Magnetic moments of HfTiMn3Fe (P63/mmc)

The starting structure is that of HfMn2 (P63/mmc), with the Mn on one of its sites replaced by Fe, and the Hf on one of its sites replaced by Ti.

Method
VASP relaxed the atoms and the lattice in PBE, with PBE PAW potentials (Ti_pv, Mn_pv, Fe_pv, Hf_pv), a 520 eV cutoff, Gaussian smearing of 0.1 eV and 7×7×2 k-points along the computed cell's own vectors. The spins are collinear and spin–orbit coupling is left out, so no moment has an orbital part. An atom's moment is the part within a sphere round it, so the atoms' moments needn't add up to the cell's.

Computing times, on virtual CPUs of a shared Intel Xeon server
Method | k-points | Work | Runs | Total CPU time
PBE (VASP) | 7×7×2 | 1 cell of 24 atoms, relaxed | 3 | 6.1 h
A total includes any relaxation, mostly from another method's geometry, and further runs for band edges, spin states, other properties or references, whose cells and meshes can differ.

The PBE formation energy is against the pure elements, each relaxed by the same method, and has no fitted corrections. In a test on known compounds, such values lay typically 0.05 eV per atom from measured enthalpies, and over 0.18 in one case of ten. It doesn't show whether the crystal is stable against other compounds.

Results
Property | Method and value
Net spin moment of the 24-atom cell | PBE gives 0.00 μB
Formation energy | PBE gives −0.243 eV/atom
Volume | PBE gives 13.20 Å³ per atom

In PBE the state given has no atom with a moment of 0.1 μB or more, and no gap or one of under 0.1 eV. Its spins started with sizes of 4 μB on Mn and 3 μB on Fe. The crystal was relaxed from a start with parallel spins. No antiparallel start was tried, and one might keep its moments. The relaxation kept the symmetry of the atoms and their starting spins. Any distortions of under 0.02 Å were then averaged out.

Structure
The crystal is hexagonal (P63/mmc). Its 24-atom cell in JSON:
{"lattice_angstrom": [[4.7439, 0.0, 0.0], [-2.3719, 4.1083, 0.0], [0.0, 0.0, 16.2506]], "species": ["Ti", "Ti", "Ti", "Ti", "Mn", "Mn", "Mn", "Mn", "Mn", "Mn", "Mn", "Mn", "Mn", "Mn", "Mn", "Mn", "Fe", "Fe", "Fe", "Fe", "Hf", "Hf", "Hf", "Hf"], "fractional": [[0.0, 0.0, 0.411], [0.0, 0.0, 0.589], [0.0, 0.0, 0.911], [0.0, 0.0, 0.089], [0.0, 0.5, 0.5], [0.5, 0.5, 0.5], [0.5, 0.0, 0.5], [0.0, 0.5, 0.0], [0.5, 0.5, 0.0], [0.5, 0.0, 0.0], [0.6766, 0.8383, 0.25], [0.1617, 0.8383, 0.25], [0.1617, 0.3234, 0.25], [0.3234, 0.1617, 0.75], [0.8383, 0.1617, 0.75], [0.8383, 0.6766, 0.75], [0.3333, 0.6667, 0.3744], [0.6667, 0.3333, 0.6256], [0.6667, 0.3333, 0.8744], [0.3333, 0.6667, 0.1256], [0.3333, 0.6667, 0.6545], [0.6667, 0.3333, 0.3455], [0.6667, 0.3333, 0.1545], [0.3333, 0.6667, 0.8455]]}

Spin moments in μB, in the same order of atoms:
PBE: 0.00 0.00 0.00 0.00 0.00 0.00 0.00 0.00 0.00 0.00 0.00 0.00 0.00 0.00 0.00 0.00 0.00 0.00 0.00 0.00 0.00 0.00 0.00 0.00